Relaxed structures: Ti5Co2

A uniaxial stress strained Ti5Co2 along [010]. Positive strain is tensile. The atoms and the rest of the lattice relaxed, so that the only stress is the imposed one.

Ti5Co2 (C2/c), relaxed in PBEsol:
{"group": "C2/c", "cell": {"a": 13.393, "b": 5.619, "c": 5.497, "beta": 92.41}, "sites": [["Co", "8f", 0.1144, 0.237, 0.521], ["Ti", "4e", 0, 0.0189, 0.25], ["Ti", "8f", 0.0903, 0.3669, 0.9784], ["Ti", "8f", 0.2266, 0.047, 0.2639]]}

Ti5Co2 (C2/c), relaxed in r2SCAN+rVV10:
{"group": "C2/c", "cell": {"a": 13.605, "b": 5.568, "c": 5.592, "beta": 92.89}, "sites": [["Co", "8f", 0.1133, 0.2282, 0.0314], ["Ti", "4e", 0, 0.0329, 0.75], ["Ti", "8f", 0.0913, 0.3695, 0.4592], ["Ti", "8f", 0.2246, 0.052, 0.7782]]}

Ti5Co2 (C2/c), -2% uniaxial strain along [010], relaxed in r2SCAN:
{"group": "C2/c", "cell": {"a": 13.766, "b": 5.466, "c": 5.67, "beta": 93.3}, "sites": [["Co", "8f", 0.1132, 0.2214, 0.0387], ["Ti", "4e", 0, 0.0411, 0.75], ["Ti", "8f", 0.0919, 0.3716, 0.4497], ["Ti", "8f", 0.2238, 0.0532, 0.7836]]}

Ti5Co2 (C2/c), -2% uniaxial strain along [010], relaxed in PBEsol:
{"group": "C2/c", "cell": {"a": 13.561, "b": 5.506, "c": 5.563, "beta": 92.92}, "sites": [["Co", "8f", 0.1139, 0.2271, 0.032], ["Ti", "4e", 0, 0.032, 0.75], ["Ti", "8f", 0.0909, 0.3686, 0.4624], ["Ti", "8f", 0.2256, 0.0514, 0.7742]]}

Ti5Co2 (C2/c), -1% uniaxial strain along [010], relaxed in r2SCAN:
{"group": "C2/c", "cell": {"a": 13.708, "b": 5.522, "c": 5.645, "beta": 93.11}, "sites": [["Co", "8f", 0.1131, 0.2239, 0.0361], ["Ti", "4e", 0, 0.0378, 0.75], ["Ti", "8f", 0.0918, 0.371, 0.4531], ["Ti", "8f", 0.224, 0.0529, 0.7819]]}

Ti5Co2 (C2/c), -1% uniaxial strain along [010], relaxed in PBEsol:
{"group": "C2/c", "cell": {"a": 13.487, "b": 5.562, "c": 5.528, "beta": 92.71}, "sites": [["Co", "8f", 0.1141, 0.2313, 0.5273], ["Ti", "4e", 0, 0.0263, 0.25], ["Ti", "8f", 0.0906, 0.3679, 0.9693], ["Ti", "8f", 0.2261, 0.0504, 0.2698]]}

Ti5Co2 (C2/c), +1% uniaxial strain along [010], relaxed in r2SCAN:
{"group": "C2/c", "cell": {"a": 13.587, "b": 5.633, "c": 5.593, "beta": 92.79}, "sites": [["Co", "8f", 0.113, 0.2302, 0.5303], ["Ti", "4e", 0, 0.0306, 0.25], ["Ti", "8f", 0.0913, 0.3697, 0.961], ["Ti", "8f", 0.2245, 0.0524, 0.279]]}

Ti5Co2 (C2/c), +1% uniaxial strain along [010], relaxed in PBEsol:
{"group": "C2/c", "cell": {"a": 13.321, "b": 5.675, "c": 5.474, "beta": 92.42}, "sites": [["Co", "8f", 0.1144, 0.2401, 0.5185], ["Ti", "4e", 0, 0.0156, 0.25], ["Ti", "8f", 0.0901, 0.3671, 0.983], ["Ti", "8f", 0.2269, 0.0488, 0.2608]]}

Ti5Co2 (C2/c), +2% uniaxial strain along [010], relaxed in r2SCAN:
{"group": "C2/c", "cell": {"a": 13.527, "b": 5.689, "c": 5.568, "beta": 92.62}, "sites": [["Co", "8f", 0.1129, 0.2333, 0.5277], ["Ti", "4e", 0, 0.0272, 0.25], ["Ti", "8f", 0.091, 0.3693, 0.965], ["Ti", "8f", 0.2249, 0.053, 0.2777]]}

Ti5Co2 (C2/c), +2% uniaxial strain along [010], relaxed in PBEsol:
{"group": "C2/c", "cell": {"a": 13.256, "b": 5.731, "c": 5.449, "beta": 92.64}, "sites": [["Co", "8f", 0.1144, 0.2418, 0.5179], ["Ti", "4e", 0, 0.0136, 0.25], ["Ti", "8f", 0.0898, 0.368, 0.9863], ["Ti", "8f", 0.2275, 0.056, 0.258]]}

Ti5Co2 (C2/c), +2% uniaxial strain along [010], relaxed in r2SCAN+rVV10:
{"group": "C2/c", "cell": {"a": 13.481, "b": 5.68, "c": 5.541, "beta": 92.53}, "sites": [["Co", "8f", 0.1131, 0.2343, 0.5259], ["Ti", "4e", 0, 0.0257, 0.25], ["Ti", "8f", 0.0908, 0.3688, 0.9677], ["Ti", "8f", 0.2253, 0.0531, 0.275]]}

Ti5Co2 (C2/c), +2% uniaxial strain along [010], other dimensions held, relaxed in r2SCAN:
{"group": "C2/c", "cell": {"a": 13.645, "b": 5.689, "c": 5.618, "beta": 92.96}, "sites": [["Co", "8f", 0.1126, 0.2301, 0.5316], ["Ti", "4e", 0, 0.0309, 0.25], ["Ti", "8f", 0.0914, 0.3707, 0.9595], ["Ti", "8f", 0.2241, 0.0537, 0.2812]]}

Ti5Co2 (C2/c), +2% uniaxial strain along [010], other dimensions held, relaxed in PBEsol:
{"group": "C2/c", "cell": {"a": 13.393, "b": 5.731, "c": 5.497, "beta": 92.42}, "sites": [["Co", "8f", 0.1137, 0.2388, 0.5216], ["Ti", "4e", 0, 0.0175, 0.25], ["Ti", "8f", 0.0902, 0.3684, 0.9795], ["Ti", "8f", 0.2266, 0.0543, 0.2661]]}
